Relaxed structures: SiGe

The Si and Ge atoms of SiGe were arranged in different patterns on the sites that they share. All patterns used one cell of 8 atoms, and the atoms and the lattice relaxed.

SiGe (Cm), relaxed in PBEsol (GPAW):
{"group": "Cm", "cell": {"a": 7.861, "b": 7.857, "c": 6.803, "beta": 125.25}, "sites": [["Ge", "2a", 0.31, 0.5, 0.8778], ["Ge", "2a", 0.4428, 0.5, 0.6278], ["Ge", "4b", 0.4418, 0.2461, 0.1335], ["Si", "2a", 0.3177, 0, 0.8776], ["Si", "2a", 0.4349, 0, 0.6276], ["Si", "4b", 0.3166, 0.2461, 0.3833]]}
